Relaxed structures from a DFT study of Ge on Si's site in SiO2 (P3221)

They can include metastable forms and reference structures, such as a clean host or a free molecule. Learned potentials proposed many of the starting structures, and made any amorphous part.

A periodic cell (GeO48Si23), relaxed in r2SCAN:
72
Lattice="-4.9196 -8.521 0 -9.8392 0 0 0 0 -10.8317" pbc="T T T"
Si -3.615 -6.244 -10.823
Si -6.094 -1.99 -10.819
O -11.979 -5.998 -10.216
O -7.052 -5.996 -10.195
O -9.532 -1.801 -10.211
O -4.634 -1.748 -10.181
O -9.509 -6.738 -9.679
O -7.085 -2.52 -9.652
O -2.166 -2.51 -9.684
O -4.597 -6.733 -9.634
Si -10.984 -6.546 -9.064
Si -6.066 -6.493 -9.01
Si -8.565 -2.343 -9.035
Si -3.619 -2.261 -9.031
O -11.485 -7.997 -8.546
O -9.108 -3.748 -8.452
O -6.595 -7.883 -8.386
O -4.142 -3.642 -8.383
O -3.533 -1.147 -7.865
O -10.949 -5.497 -7.83
O -6.022 -5.374 -7.84
O -8.593 -1.303 -7.792
Si -10.009 -4.323 -7.234
Si -5.09 -4.217 -7.208
Ge -7.574 -0.01 -7.219
Si -2.591 -0.009 -7.222
O -8.451 -7.402 -6.559
O -13.53 -7.254 -6.638
O -10.929 -3.164 -6.591
O -6.02 -3.039 -6.606
O -9.049 -4.9 -6.07
O -1.646 -0.646 -6.076
O -4.175 -4.792 -6.001
O -6.546 -0.533 -5.903
Si -8.524 -6.274 -5.408
Si -3.635 -6.196 -5.41
Si -10.963 -2.03 -5.436
Si -6.047 -1.981 -5.38
O -11.984 -6.032 -4.818
O -7.065 -6.023 -4.769
O -9.492 -1.787 -4.816
O -4.569 -1.791 -4.773
O -9.53 -6.764 -4.241
O -4.59 -6.71 -4.212
O -7.038 -2.519 -4.219
O -2.108 -2.51 -4.242
Si -11.001 -6.522 -3.625
Si -6.064 -6.503 -3.594
Si -8.515 -2.267 -3.618
Si -3.57 -2.276 -3.6
O -11.53 -7.889 -2.956
O -6.564 -7.899 -2.962
O -9.055 -3.645 -2.984
O -4.107 -3.649 -2.947
O -10.943 -5.39 -2.473
O -8.479 -1.135 -2.464
O -6.022 -5.38 -2.433
O -3.516 -1.143 -2.447
Si -12.474 -8.511 -1.801
Si -7.511 -8.512 -1.804
Si -9.999 -4.255 -1.824
Si -5.073 -4.243 -1.794
O -13.412 -7.367 -1.155
O -8.444 -7.357 -1.177
O -10.942 -3.107 -1.194
O -6.01 -3.09 -1.169
O -9.059 -4.864 -0.658
O -4.154 -4.861 -0.618
O -6.634 -0.613 -0.627
O -1.67 -0.605 -0.626
Si -8.51 -6.236 -0.013
Si -1.161 -2.006 -0.013

A periodic cell (GeO48Si23, charge -2), relaxed in r2SCAN:
72
Lattice="-4.9196 -8.521 0 -9.8392 0 0 0 0 -10.8317" pbc="T T T"
Si -13.45 -6.305 -10.826
Si -8.539 -6.307 -10.785
Si -10.931 -1.986 -10.807
Si -6.068 -1.594 -10.56
O -4.428 -1.684 -10.286
O -11.968 -6.274 -10.211
O -7.061 -6.038 -10.18
O -9.468 -1.756 -10.2
O -9.447 -6.879 -9.622
O -4.618 -6.758 -9.634
O -7.067 -2.49 -9.572
O -2.064 -2.49 -9.617
O -6.221 -0.189 -9.431
Si -11.025 -7.077 -9.092
Si -3.559 -2.213 -9.061
Si -6.067 -6.495 -8.994
Si -8.531 -2.264 -8.948
O -9.143 -3.691 -8.433
O -4.159 -3.575 -8.429
O -6.558 -7.869 -8.306
O -10.831 -5.774 -7.945
O -6.018 -5.335 -7.868
O -3.519 -1.119 -7.867
O -8.572 -1.167 -7.774
Ge -12.486 -8.214 -7.357
Si -10.037 -4.508 -7.353
Si -5.097 -4.158 -7.251
Si -2.53 -0.062 -7.17
O -11.048 -3.425 -6.657
O -6.034 -3.013 -6.619
O -8.303 -7.481 -6.377
O -13.742 -7.396 -6.277
O -9.024 -4.977 -6.158
O -4.158 -4.743 -6.076
O -1.616 -0.852 -6.111
O -6.551 -0.468 -6.02
Si -11.041 -2.287 -5.511
Si -6.096 -1.879 -5.451
Si -8.501 -6.261 -5.35
Si -3.696 -6.118 -5.351
O -11.997 -5.878 -4.869
O -9.583 -2.118 -4.867
O -4.626 -1.761 -4.768
O -7.114 -5.892 -4.61
O -2.229 -2.694 -4.325
O -7.068 -2.45 -4.27
O -9.577 -6.717 -4.235
O -4.585 -6.32 -4.012
Si -11.063 -6.429 -3.675
Si -8.546 -2.311 -3.659
Si -3.619 -2.266 -3.616
Si -6.074 -6.272 -3.422
O -11.707 -7.772 -3.09
O -8.939 -3.662 -2.861
O -6.454 -7.733 -2.848
O -4.192 -3.517 -2.796
O -8.644 -1.047 -2.654
O -3.364 -1.049 -2.591
O -10.948 -5.328 -2.492
O -6.125 -5.18 -2.241
Si -12.589 -8.486 -1.936
Si -7.438 -8.466 -1.8
Si -9.972 -4.263 -1.771
Si -5.117 -4.077 -1.568
O -13.534 -7.397 -1.195
O -8.437 -7.373 -1.174
O -10.895 -3.087 -1.164
O -5.958 -2.957 -0.858
O -6.648 -0.643 -0.943
O -9.135 -4.944 -0.582
O -4.085 -4.873 -0.574
O -1.641 -0.608 -0.616

A periodic cell (GeO48Si23, charge -1, atomic moments summing to 0.7 μB), relaxed in r2SCAN:
72
Lattice="-4.9196 -8.521 0 -9.8392 0 0 0 0 -10.8317" pbc="T T T"
Si -13.412 -6.25 -10.826
Si -6.105 -1.951 -10.769
O -11.92 -6.04 -10.249
O -6.968 -6.022 -10.245
O -9.518 -1.791 -10.202
O -4.613 -1.728 -10.199
O -9.405 -6.701 -9.7
O -2.161 -2.516 -9.704
O -4.538 -6.716 -9.612
O -7.083 -2.486 -9.607
Si -10.91 -6.658 -9.112
Si -6.023 -6.498 -9.017
Si -8.563 -2.287 -8.976
Si -3.611 -2.248 -9.046
O -11.282 -8.167 -8.717
O -9.112 -3.726 -8.453
O -6.55 -7.887 -8.388
O -4.135 -3.625 -8.393
O -10.893 -5.579 -7.878
O -6.017 -5.361 -7.869
O -3.512 -1.124 -7.9
O -8.59 -1.253 -7.761
Ge -12.578 -8.285 -7.284
Si -10.013 -4.369 -7.272
Si -5.075 -4.219 -7.213
Si -2.559 -0.014 -7.232
O -8.382 -7.389 -6.559
O -10.969 -3.238 -6.617
O -6.006 -3.054 -6.606
O -13.896 -7.52 -6.163
O -9.045 -4.91 -6.09
O -1.684 -0.717 -6.081
O -4.143 -4.838 -6.048
O -6.575 -0.501 -6.006
Si -11.01 -2.107 -5.458
Si -6.083 -1.907 -5.455
Si -8.512 -6.269 -5.411
Si -3.719 -6.221 -5.299
O -12.01 -6.048 -4.824
O -9.561 -1.864 -4.81
O -4.604 -1.758 -4.796
O -7.077 -5.988 -4.723
O -9.54 -6.777 -4.272
O -2.18 -2.599 -4.283
O -7.054 -2.473 -4.271
O -4.574 -6.395 -3.933
Si -11.01 -6.526 -3.651
Si -8.521 -2.264 -3.651
Si -3.626 -2.285 -3.635
Si -6.111 -6.408 -3.495
O -11.535 -7.878 -2.952
O -6.533 -7.869 -2.957
O -9.008 -3.649 -2.985
O -4.216 -3.614 -2.936
O -10.909 -5.388 -2.498
O -8.503 -1.118 -2.503
O -3.482 -1.141 -2.495
O -6.193 -5.315 -2.305
Si -12.49 -8.515 -1.817
Si -9.959 -4.265 -1.84
Si -2.565 -0.004 -1.827
Si -5.128 -4.229 -1.748
O -8.414 -7.367 -1.201
O -10.902 -3.127 -1.191
O -13.43 -7.387 -1.147
O -6.029 -3.08 -1.089
O -8.996 -4.866 -0.693
O -6.645 -0.617 -0.654
O -1.651 -0.63 -0.652
O -4.139 -4.88 -0.642
Si -8.437 -6.231 -0.048
Si -10.971 -2.019 -0.015

A periodic cell (GeO108Si53), relaxed in r2SCAN:
162
Lattice="7.3794 -4.2605 -10.8317 0 8.521 -10.8317 7.3794 4.2605 10.8317" pbc="T T T"
O 8.613 5.523 -17.467
O 5.71 3.627 -16.895
Si 6.239 2.24 -16.265
O 7.709 2.47 -15.637
O 7.686 6.053 -15.056
Si 11.133 6.248 -14.458
Si 8.691 1.976 -14.449
Si 6.215 6.265 -14.431
O 8.148 0.6 -13.809
O 5.694 4.876 -13.802
O 10.608 4.869 -13.811
O 8.743 3.104 -13.291
O 6.269 7.38 -13.263
O 11.192 7.37 -13.294
Si 7.208 -0.006 -12.643
Si 4.756 4.258 -12.638
Si 9.674 4.253 -12.646
O 6.276 1.145 -12.004
O 3.815 5.399 -11.996
O 8.74 5.401 -12.005
O 8.143 -0.614 -11.474
O 5.691 3.647 -11.47
O 10.61 3.638 -11.479
O 3.222 7.894 -11.468
O 8.155 7.905 -11.475
O 13.068 7.887 -11.481
Si 8.687 -1.989 -10.833
Si 6.216 2.262 -10.835
Si 3.751 6.514 -10.826
Si 8.679 6.518 -10.838
O 7.681 2.496 -10.204
O 5.214 6.752 -10.193
O 10.141 6.753 -10.2
O 5.22 1.768 -9.661
O 10.138 1.751 -9.673
O 2.756 6.003 -9.654
O 7.679 6.016 -9.672
O 12.6 6.005 -9.674
O 7.703 -2.486 -9.648
Si 6.235 -2.257 -9.017
Si 3.759 2.003 -9.018
Si 8.677 1.993 -9.035
Si 1.274 6.177 -9.044
Si 11.142 6.25 -9.033
Si 6.22 6.253 -9.03
O 3.271 9.064 -8.539
O 8.145 0.614 -8.392
O 5.692 4.87 -8.39
O 10.616 4.866 -8.396
O 8.163 9.126 -8.393
O 13.088 9.137 -8.386
O 3.814 3.129 -7.856
O 8.74 3.11 -7.868
O 6.291 7.367 -7.863
O 11.216 7.368 -7.868
O 6.282 -1.136 -7.85
O 1.243 7.225 -7.81
Si 7.204 0.026 -7.215
Si 4.748 4.28 -7.219
Si 9.682 4.251 -7.229
Ge 2.263 8.509 -7.225
Si 7.229 8.512 -7.224
Si 12.153 8.512 -7.224
O 11.193 1.114 -6.593
O 6.262 1.183 -6.603
O 8.754 5.401 -6.586
O 13.664 5.381 -6.601
O 3.821 5.451 -6.6
O 6.293 9.658 -6.587
O 11.217 9.657 -6.579
O 3.236 -0.623 -6.053
O 0.763 3.628 -6.058
O 10.617 3.626 -6.069
O 8.162 7.897 -6.054
O 8.13 -0.541 -6.012
O 5.671 3.669 -6.039
O 3.282 7.962 -5.915
Si 3.764 -2.006 -5.414
Si 8.654 -1.942 -5.408
Si 11.138 2.24 -5.431
Si 1.298 2.25 -5.415
Si 6.208 2.281 -5.417
Si 3.783 6.52 -5.383
Si 8.698 6.516 -5.418
O 5.223 -1.76 -4.775
O 10.141 -1.773 -4.807
O 2.759 2.492 -4.777
O 7.674 2.507 -4.781
O 12.6 2.475 -4.791
O 5.257 6.728 -4.773
O 10.165 6.75 -4.79
O 10.137 1.749 -4.261
O 12.624 6.011 -4.252
O 5.22 10.271 -4.254
O 5.219 1.76 -4.249
O 2.785 5.984 -4.228
O 7.716 6.005 -4.239
O 10.144 10.273 -4.247
Si 3.758 1.99 -3.608
Si 8.678 1.993 -3.62
Si 13.597 1.983 -3.616
Si 6.251 6.228 -3.605
Si 11.16 6.247 -3.618
Si 8.681 10.508 -3.61
O 3.232 0.607 -2.968
O 8.154 0.607 -2.983
O 13.073 0.599 -2.978
O 5.713 4.847 -2.975
O 10.627 4.866 -2.977
O 8.158 9.122 -2.971
O 8.754 3.107 -2.45
O 13.655 3.104 -2.45
O 11.212 7.365 -2.451
O 3.825 3.105 -2.44
O 6.3 7.344 -2.438
O 8.738 11.628 -2.445
Si 2.293 -0.007 -1.803
Si 7.221 0.001 -1.81
Si 12.134 -0.013 -1.814
Si 4.765 4.253 -1.809
Si 9.69 4.253 -1.809
Si 7.222 8.505 -1.807
O 1.363 1.144 -1.16
O 11.211 1.141 -1.17
O 6.298 1.161 -1.18
O 3.826 5.403 -1.179
O 8.754 5.401 -1.168
O 6.269 9.647 -1.186
O 10.624 3.639 -0.64
O 5.708 3.657 -0.64
O 8.151 7.898 -0.631
Si 6.245 2.275 -0.012
Si 11.156 2.257 0
Si 3.757 6.515 -0.009
Si 8.676 6.511 0.005
Si 6.213 10.761 -0.017
O 2.777 2.529 0.615
O 7.709 2.497 0.625
O 12.619 2.494 0.636
O 5.219 6.743 0.633
O 10.135 6.755 0.646
O 7.683 10.974 0.611
O 5.248 1.774 1.153
O 10.16 1.752 1.17
O 7.672 5.995 1.165
Si 3.776 1.986 1.766
Si 8.696 1.987 1.801
Si 6.207 6.221 1.801
O 5.67 4.831 2.422
O 8.125 9.035 2.388
O 10.621 4.876 2.452
O 3.819 3.05 2.987
O 8.753 3.104 2.968
O 6.257 7.319 2.988
Si 4.747 4.222 3.603
Si 9.683 4.252 3.611
Si 7.203 8.476 3.597
O 8.742 5.395 4.249
O 5.69 3.632 4.775
Si 6.222 2.251 5.413
O 7.683 2.488 6.052
O 7.682 6.007 6.586

A periodic cell (GeO108Si53, charge -2), relaxed in r2SCAN:
162
Lattice="7.3794 -4.2605 -10.8317 0 8.521 -10.8317 7.3794 4.2605 10.8317" pbc="T T T"
O 8.445 5.364 -17.186
O 5.695 3.62 -16.888
Si 6.208 2.24 -16.235
O 7.688 2.397 -15.636
O 7.69 6.223 -14.849
Si 8.723 1.985 -14.471
Si 11.126 6.28 -14.471
Si 6.179 6.356 -14.313
O 8.252 0.608 -13.761
O 10.623 4.906 -13.798
O 5.666 4.98 -13.672
O 8.739 3.142 -13.336
O 11.214 7.404 -13.306
O 6.175 7.526 -13.202
Si 9.673 4.267 -12.664
Si 7.28 -0.022 -12.629
Si 4.701 4.432 -12.474
O 6.331 1.119 -11.991
O 8.748 5.404 -11.995
O 3.855 5.552 -11.766
O 3.296 7.904 -11.807
O 8.189 -0.675 -11.458
O 5.701 3.643 -11.452
O 10.596 3.63 -11.499
O 8.163 7.895 -11.454
O 13.062 7.899 -11.465
Si 11.126 2.252 -10.854
Si 6.219 2.261 -10.847
Si 8.72 6.516 -10.825
Si 3.808 6.942 -10.575
O 5.426 6.713 -10.269
O 7.683 2.483 -10.202
O 10.206 6.761 -10.235
O 7.66 -2.535 -9.669
O 5.214 1.742 -9.687
O 10.14 1.767 -9.669
O 7.815 5.979 -9.602
O 12.645 6.044 -9.629
O 2.764 6.056 -9.632
O 3.73 8.351 -9.473
Si 6.222 -2.26 -9.015
Si 3.77 1.999 -9.021
Si 8.678 2.001 -9.031
Si 6.307 6.207 -9.048
Si 1.317 6.327 -9
Si 11.169 6.273 -9.029
O 8.168 0.627 -8.364
O 5.75 4.832 -8.406
O 10.64 4.888 -8.391
O 8.156 9.145 -8.385
O 13.041 9.154 -8.377
O 6.295 -1.128 -7.862
O 3.846 3.122 -7.863
O 8.736 3.146 -7.89
O 11.187 7.391 -7.86
O 6.372 7.277 -7.836
O 1.292 7.413 -7.826
Ge 2.354 8.824 -7.379
Si 7.22 0.016 -7.203
Si 9.725 4.233 -7.228
Si 4.774 4.291 -7.238
Si 7.247 8.469 -7.226
Si 12.139 8.52 -7.201
O 11.155 0.944 -6.619
O 6.269 1.183 -6.614
O 3.853 5.455 -6.623
O 6.247 9.549 -6.584
O 8.851 5.372 -6.498
O 13.562 5.352 -6.55
O 11.219 9.662 -6.53
O 10.672 3.5 -6.148
O 0.734 3.658 -6.117
O 5.695 3.676 -6.05
O 8.217 7.891 -6.063
O 3.277 -0.607 -6.032
O 8.114 -0.556 -5.991
O 3.315 8.017 -6.031
Si 11.147 2.101 -5.492
Si 1.313 2.316 -5.456
Si 3.779 6.605 -5.472
Si 3.774 -1.993 -5.371
Si 6.205 2.281 -5.429
Si 8.729 6.527 -5.374
Si 8.596 -1.961 -5.32
O 10.113 -1.735 -4.783
O 12.598 2.376 -4.831
O 7.664 2.486 -4.77
O 2.768 2.657 -4.842
O 5.256 6.734 -4.8
O 5.227 -1.745 -4.727
O 10.164 6.82 -4.706
O 10.13 1.687 -4.304
O 5.182 1.77 -4.287
O 2.803 6.049 -4.284
O 5.21 10.301 -4.271
O 7.706 6.025 -4.226
O 12.61 6.105 -4.174
O 10.133 10.294 -4.222
Si 3.717 2.055 -3.674
Si 8.697 1.983 -3.629
Si 13.623 1.986 -3.641
Si 6.226 6.252 -3.616
Si 8.643 10.497 -3.639
Si 11.164 6.385 -3.508
O 3.048 0.693 -3.162
O 13.122 0.618 -2.952
O 8.149 9.123 -2.953
O 8.173 0.634 -2.929
O 5.716 4.872 -2.949
O 10.661 4.982 -2.88
O 8.599 11.684 -2.555
O 3.841 3.107 -2.454
O 8.825 3.14 -2.509
O 13.701 3.142 -2.51
O 6.269 7.379 -2.453
O 11.179 7.523 -2.37
Si 2.224 0.011 -1.94
Si 12.157 0.004 -1.81
Si 7.22 0.055 -1.752
Si 4.766 4.253 -1.794
Si 9.699 4.284 -1.792
Si 7.208 8.511 -1.79
O 1.271 1.106 -1.223
O 11.225 1.161 -1.175
O 3.799 5.397 -1.189
O 6.365 1.253 -1.12
O 8.713 5.378 -1.139
O 6.276 9.659 -1.146
O 10.611 3.646 -0.62
O 5.677 3.68 -0.596
O 8.116 7.868 -0.621
Si 1.319 2.169 -0.002
Si 11.145 2.262 0.007
Si 8.646 6.495 0.029
Si 6.252 10.794 0.011
Si 6.231 2.319 0.088
O 2.78 2.247 0.64
O 12.6 2.51 0.649
O 5.21 6.755 0.607
O 7.712 11.056 0.606
O 7.72 2.595 0.68
O 10.105 6.724 0.671
O 10.147 1.744 1.168
O 7.643 5.975 1.186
O 5.315 1.775 1.259
Si 3.744 1.459 1.759
Si 8.694 2.012 1.824
Si 6.167 6.209 1.797
O 5.585 4.826 2.374
O 8.063 9.19 2.412
O 10.657 4.868 2.465
O 3.843 2.814 2.918
O 8.8 3.097 3.015
O 6.243 7.343 2.952
Si 4.686 4.043 3.493
Si 9.724 4.26 3.633
Si 7.155 8.533 3.565
O 8.793 5.418 4.254
O 5.721 3.564 4.664
Si 6.201 2.197 5.356
O 7.68 2.394 5.966
O 7.71 6.047 6.548

A periodic cell (GeO108Si53, charge -1, atomic moments summing to 0.7 μB), relaxed in r2SCAN:
162
Lattice="7.3794 -4.2605 -10.8317 0 8.521 -10.8317 7.3794 4.2605 10.8317" pbc="T T T"
O 8.237 5.224 -16.952
O 5.671 3.593 -16.875
Si 6.232 2.221 -16.254
O 7.684 2.425 -15.603
O 7.71 6.357 -14.72
Si 11.12 6.248 -14.463
Si 8.712 1.983 -14.444
Si 6.17 6.376 -14.29
O 8.205 0.602 -13.771
O 10.62 4.884 -13.767
O 5.699 4.94 -13.728
O 8.738 3.116 -13.284
O 11.2 7.385 -13.306
O 6.084 7.495 -13.122
Si 7.253 -0.012 -12.621
Si 4.758 4.27 -12.596
Si 9.668 4.257 -12.628
O 6.305 1.13 -11.981
O 8.727 5.39 -11.971
O 3.804 5.388 -11.943
O 10.595 3.639 -11.454
O 3.233 7.887 -11.478
O 8.131 7.904 -11.468
O 13.072 7.883 -11.472
O 8.18 -0.626 -11.448
O 5.699 3.633 -11.447
Si 6.23 2.249 -10.817
Si 11.137 2.259 -10.826
Si 3.745 6.528 -10.784
Si 8.668 6.524 -10.826
O 7.692 2.483 -10.18
O 5.226 6.746 -10.184
O 10.133 6.762 -10.193
O 10.148 1.744 -9.655
O 12.595 6.014 -9.667
O 7.729 -2.471 -9.619
O 5.227 1.76 -9.648
O 2.75 6.008 -9.63
O 7.683 6.02 -9.65
Si 6.256 -2.258 -9.001
Si 3.771 2.008 -9.001
Si 8.689 1.981 -9.01
Si 1.287 6.25 -8.981
Si 6.22 6.259 -9.013
Si 11.139 6.268 -9.026
O 3.511 8.907 -8.663
O 8.163 0.608 -8.356
O 5.703 4.877 -8.366
O 10.623 4.885 -8.375
O 13.094 9.14 -8.376
O 8.17 9.154 -8.408
O 8.752 3.114 -7.859
O 6.322 7.374 -7.853
O 11.203 7.403 -7.875
O 6.276 -1.13 -7.843
O 3.829 3.13 -7.841
O 1.268 7.293 -7.779
Ge 2.191 8.772 -7.26
Si 7.228 -0.006 -7.183
Si 9.697 4.248 -7.213
Si 4.75 4.293 -7.196
Si 7.25 8.529 -7.23
Si 12.164 8.519 -7.21
O 11.187 1.085 -6.586
O 6.291 1.162 -6.571
O 3.824 5.449 -6.577
O 8.771 5.394 -6.561
O 13.644 5.363 -6.59
O 6.325 9.668 -6.574
O 11.251 9.676 -6.548
O 0.775 3.636 -6.056
O 10.628 3.599 -6.064
O 8.202 7.911 -6.074
O 3.261 -0.611 -6.024
O 8.148 -0.61 -6.01
O 5.684 3.66 -6.034
O 3.253 8.01 -5.981
Si 3.787 -1.994 -5.381
Si 11.137 2.207 -5.423
Si 1.313 2.268 -5.402
Si 6.218 2.276 -5.404
Si 8.703 6.528 -5.413
Si 3.748 6.608 -5.433
Si 8.564 -1.996 -5.258
O 10.114 -1.798 -4.798
O 2.769 2.515 -4.754
O 7.68 2.515 -4.762
O 12.593 2.454 -4.771
O 5.238 6.775 -4.801
O 10.16 6.758 -4.763
O 5.23 -1.732 -4.71
O 10.127 1.724 -4.254
O 5.224 1.759 -4.237
O 2.798 6.026 -4.237
O 7.696 6.037 -4.25
O 12.615 5.99 -4.239
O 5.215 10.276 -4.249
O 10.144 10.283 -4.234
Si 3.769 2.006 -3.587
Si 8.673 1.98 -3.603
Si 13.61 1.987 -3.603
Si 6.22 6.27 -3.637
Si 11.163 6.254 -3.599
Si 8.68 10.517 -3.597
O 3.22 0.629 -2.956
O 8.109 0.612 -2.961
O 13.1 0.604 -2.956
O 5.694 4.883 -3.005
O 10.63 4.876 -2.952
O 8.164 9.129 -2.958
O 3.86 3.113 -2.414
O 8.776 3.097 -2.437
O 13.686 3.114 -2.445
O 6.29 7.365 -2.446
O 11.232 7.379 -2.44
O 8.736 11.64 -2.439
Si 2.293 0 -1.788
Si 7.176 0.044 -1.763
Si 12.146 -0.017 -1.808
Si 9.704 4.245 -1.789
Si 4.784 4.289 -1.812
Si 7.222 8.506 -1.799
O 11.226 1.141 -1.159
O 6.339 1.268 -1.15
O 3.826 5.419 -1.175
O 6.283 9.65 -1.163
O 1.357 1.138 -1.136
O 8.765 5.386 -1.145
O 10.649 3.635 -0.627
O 5.772 3.757 -0.648
O 8.15 7.879 -0.633
Si 1.354 2.261 0.032
Si 11.186 2.254 0.011
Si 6.316 2.388 0.005
Si 8.677 6.503 0.02
Si 6.232 10.767 0.006
O 2.834 2.489 0.621
O 12.653 2.488 0.636
O 7.799 2.581 0.615
O 5.22 6.753 0.645
O 7.691 10.993 0.634
O 10.134 6.747 0.667
O 10.202 1.757 1.196
O 5.359 1.904 1.186
O 7.67 5.988 1.176
Si 3.847 1.898 1.765
Si 8.731 2.014 1.809
Si 6.204 6.22 1.814
O 5.659 4.834 2.43
O 8.127 9.075 2.403
O 10.642 4.881 2.476
O 3.839 3.001 2.979
O 8.786 3.109 2.996
O 6.277 7.321 2.994
Si 4.734 4.187 3.596
Si 9.71 4.261 3.639
Si 7.214 8.491 3.597
O 8.767 5.403 4.272
O 5.699 3.635 4.775
Si 6.22 2.256 5.423
O 7.679 2.5 6.072
O 7.692 6.018 6.592

A periodic cell (GeO48Si23, charge -2), relaxed in r2SCAN:
72
Lattice="-4.9196 -8.521 0 -9.8392 0 0 0 0 -10.8317" pbc="T T T"
Si -1.109 -1.919 -10.778
O -11.951 -5.812 -10.315
O -7.027 -5.988 -10.203
O -4.626 -1.8 -10.241
O -9.52 -1.633 -10.108
O -9.508 -6.707 -9.797
O -7.101 -2.501 -9.67
O -4.572 -6.667 -9.649
O -2.154 -2.415 -9.645
Si -11.01 -6.54 -9.193
Si -6.03 -6.45 -9.011
Si -3.632 -2.207 -9.04
O -11.671 -7.933 -8.874
Si -8.526 -2.205 -8.937
O -9.14 -3.654 -8.487
O -6.566 -7.824 -8.355
O -4.138 -3.559 -8.33
O -10.875 -5.534 -7.912
O -6.011 -5.307 -7.864
O -3.586 -1.026 -7.947
O -8.407 -1.246 -7.693
Si -10.012 -4.318 -7.303
Si -7.516 -8.498 -7.233
Si -5.087 -4.174 -7.167
Ge -7.075 -0.047 -7.101
O -13.291 -7.259 -6.665
O -11.024 -3.24 -6.645
O -8.442 -7.379 -6.543
O -6.022 -3.027 -6.523
O -9.01 -4.865 -6.146
O -1.703 -0.716 -6.119
O -4.165 -4.81 -6.007
Si -13.405 -6.235 -5.47
Si -11.029 -2.114 -5.472
Si -8.506 -6.215 -5.427
Si -6.217 -2.218 -5.111
O -7.377 -1.109 -4.907
O -7.028 -6.046 -4.81
O -9.61 -1.968 -4.818
O -11.981 -5.917 -4.747
O -4.727 -1.729 -4.668
O -4.56 -6.743 -4.273
O -2.256 -2.556 -4.333
O -9.51 -6.637 -4.238
O -6.933 -3.199 -4.011
Si -8.328 -2.208 -3.804
Si -6.021 -6.542 -3.649
Si -10.974 -6.396 -3.587
Si -3.645 -2.261 -3.599
O -6.536 -7.947 -3.031
O -9.071 -3.481 -2.969
O -11.439 -7.757 -2.88
O -4.162 -3.632 -2.933
O -8.381 -1.108 -2.549
O -5.989 -5.482 -2.43
O -10.905 -5.265 -2.441
O -3.475 -1.152 -2.429
Si -12.427 -8.493 -1.841
Si -7.467 -8.499 -1.832
Si -5.13 -4.268 -1.813
Si -9.929 -4.128 -1.827
O -8.371 -7.3 -1.249
O -13.376 -7.381 -1.133
O -6.076 -3.158 -1.145
O -10.88 -3.051 -1.082
O -4.178 -4.857 -0.652
O -8.961 -4.8 -0.705
O -6.57 -0.638 -0.704
O -1.643 -0.546 -0.62
Si -8.469 -6.188 -0.071
Si -13.422 -6.21 -0.014
Si -6.116 -2.008 -0.006
